Relaxed structures: PdNiSi2

Biaxial strain was applied to PdNiSi2 in the (001) plane. Positive strain is tensile. Indices refer to the conventional cell of the ordered crystal (P21/m). The atoms and the rest of the lattice relaxed, so that the only stress is the imposed one.

PdNiSi2 (P21/m), relaxed in PW91 (VASP):
{"group": "P2_1/m", "cell": {"a": 5.427, "b": 3.418, "c": 5.936, "beta": 90.42}, "sites": [["Ni", "2e", 0.0071, 0.25, 0.8094], ["Pd", "2e", 0.4968, 0.75, 0.3041], ["Si", "2e", 0.1608, 0.25, 0.4213], ["Si", "2e", 0.2958, 0.75, 0.9231]]}

PdNiSi2 (P21/m), -0.75% biaxial strain in the (001) plane, relaxed in PBEsol (GPAW):
{"group": "P2_1/m", "cell": {"a": 5.319, "b": 3.37, "c": 5.889, "beta": 90.48}, "sites": [["Ni", "2e", 0.0085, 0.25, 0.8109], ["Pd", "2e", 0.495, 0.75, 0.306], ["Si", "2e", 0.1603, 0.25, 0.4203], ["Si", "2e", 0.2979, 0.75, 0.9232]]}

PdNiSi2 (P21/m), -0.75% biaxial strain in the (001) plane, relaxed in PW91 (VASP):
{"group": "P2_1/m", "cell": {"a": 5.387, "b": 3.392, "c": 5.982, "beta": 90.46}, "sites": [["Ni", "2e", 0.0073, 0.25, 0.8091], ["Pd", "2e", 0.4964, 0.75, 0.3042], ["Si", "2e", 0.1606, 0.25, 0.4226], ["Si", "2e", 0.2961, 0.75, 0.9248]]}

PdNiSi2 (P21/m), -0.75% biaxial strain in the (001) plane, relaxed in PBE (CP2K):
{"group": "P2_1/m", "cell": {"a": 5.375, "b": 3.391, "c": 5.974, "beta": 90.47}, "sites": [["Ni", "2e", 0.008, 0.25, 0.809], ["Pd", "2e", 0.4958, 0.75, 0.3043], ["Si", "2e", 0.1597, 0.25, 0.4224], ["Si", "2e", 0.296, 0.75, 0.9245]]}

PdNiSi2 (P21/m), +0.75% biaxial strain in the (001) plane, relaxed in PBEsol (GPAW):
{"group": "P2_1/m", "cell": {"a": 5.4, "b": 3.421, "c": 5.795, "beta": 90.41}, "sites": [["Ni", "2e", 0.0083, 0.25, 0.8119], ["Pd", "2e", 0.4955, 0.75, 0.306], ["Si", "2e", 0.1604, 0.25, 0.4178], ["Si", "2e", 0.2971, 0.75, 0.9197]]}

PdNiSi2 (P21/m), +0.75% biaxial strain in the (001) plane, relaxed in PW91 (VASP):
{"group": "P2_1/m", "cell": {"a": 5.468, "b": 3.443, "c": 5.891, "beta": 90.39}, "sites": [["Ni", "2e", 0.0069, 0.25, 0.8098], ["Pd", "2e", 0.4972, 0.75, 0.304], ["Si", "2e", 0.1609, 0.25, 0.4201], ["Si", "2e", 0.2954, 0.75, 0.9214]]}

PdNiSi2 (P21/m), +0.75% biaxial strain in the (001) plane, relaxed in PBE (CP2K):
{"group": "P2_1/m", "cell": {"a": 5.456, "b": 3.443, "c": 5.881, "beta": 90.42}, "sites": [["Ni", "2e", 0.0078, 0.25, 0.8098], ["Pd", "2e", 0.4965, 0.75, 0.304], ["Si", "2e", 0.1598, 0.25, 0.42], ["Si", "2e", 0.2951, 0.75, 0.921]]}

PdNiSi2 (P21/m), +1.5% biaxial strain in the (001) plane, relaxed in PBEsol (GPAW):
{"group": "P2_1/m", "cell": {"a": 5.44, "b": 3.446, "c": 5.749, "beta": 90.39}, "sites": [["Ni", "2e", 0.0082, 0.25, 0.8123], ["Pd", "2e", 0.4958, 0.75, 0.3058], ["Si", "2e", 0.1604, 0.25, 0.4164], ["Si", "2e", 0.2965, 0.75, 0.9178]]}

PdNiSi2 (P21/m), +1.5% biaxial strain in the (001) plane, relaxed in PW91 (VASP):
{"group": "P2_1/m", "cell": {"a": 5.509, "b": 3.469, "c": 5.846, "beta": 90.37}, "sites": [["Ni", "2e", 0.0067, 0.25, 0.8103], ["Pd", "2e", 0.4977, 0.75, 0.3038], ["Si", "2e", 0.1609, 0.25, 0.4188], ["Si", "2e", 0.2948, 0.75, 0.9197]]}

PdNiSi2 (P21/m), +1.5% biaxial strain in the (001) plane, other dimensions held, relaxed in PBEsol (GPAW):
{"group": "P2_1/m", "cell": {"a": 5.44, "b": 3.446, "c": 5.842, "beta": 90.44}, "sites": [["Ni", "2e", 0.0073, 0.25, 0.8107], ["Pd", "2e", 0.4967, 0.75, 0.3051], ["Si", "2e", 0.1615, 0.25, 0.4182], ["Si", "2e", 0.296, 0.75, 0.9198]]}

PdNiSi2 (P21/m), +1.5% biaxial strain in the (001) plane, other dimensions held, relaxed in PW91 (VASP):
{"group": "P2_1/m", "cell": {"a": 5.509, "b": 3.469, "c": 5.937, "beta": 90.43}, "sites": [["Ni", "2e", 0.0059, 0.25, 0.8086], ["Pd", "2e", 0.4986, 0.75, 0.303], ["Si", "2e", 0.162, 0.25, 0.4205], ["Si", "2e", 0.2941, 0.75, 0.9215]]}

PdNiSi2 (P21/m), +1.5% biaxial strain in the (001) plane, other dimensions held, relaxed in PBE (CP2K):
{"group": "P2_1/m", "cell": {"a": 5.496, "b": 3.468, "c": 5.927, "beta": 90.45}, "sites": [["Ni", "2e", 0.0069, 0.25, 0.8088], ["Pd", "2e", 0.4978, 0.75, 0.3031], ["Si", "2e", 0.1608, 0.25, 0.4204], ["Si", "2e", 0.2939, 0.75, 0.9211]]}
